Relaxed structures: Sn2S3Se

Biaxial strain was applied to a sheet of Sn2S3Se in its plane. Positive strain is tensile. Only the atoms relaxed in the strained cells.

A sheet of Sn2S3Se, +1% biaxial strain in its plane, relaxed in PBEsol (VASP):
6
Lattice="6.4403 0 0 0 3.7234 0 0 0 16.1012" pbc="T T F"
S 2.143 0 6.523
S 5.369 1.862 6.514
Sn 6.429 0 7.969
Sn 3.231 1.862 7.971
S 4.298 0 9.414
Se 1.071 1.862 9.583

A sheet of Sn2S3Se, +2% biaxial strain in its plane, relaxed in PBEsol (VASP):
6
Lattice="6.504 0 0 0 3.7603 0 0 0 16.1012" pbc="T T F"
S 2.164 0 6.536
S 5.422 1.88 6.528
Sn 6.492 0 7.97
Sn 3.263 1.88 7.97
S 4.341 0 9.401
Se 1.082 1.88 9.57

A sheet of Sn2S3Se, +3% biaxial strain in its plane, relaxed in PBEsol (VASP):
6
Lattice="6.5678 0 0 0 3.7971 0 0 0 16.1012" pbc="T T F"
S 2.184 0 6.55
S 5.476 1.899 6.541
Sn 6.554 0 7.971
Sn 3.296 1.899 7.969
S 4.383 0 9.387
Se 1.094 1.899 9.557
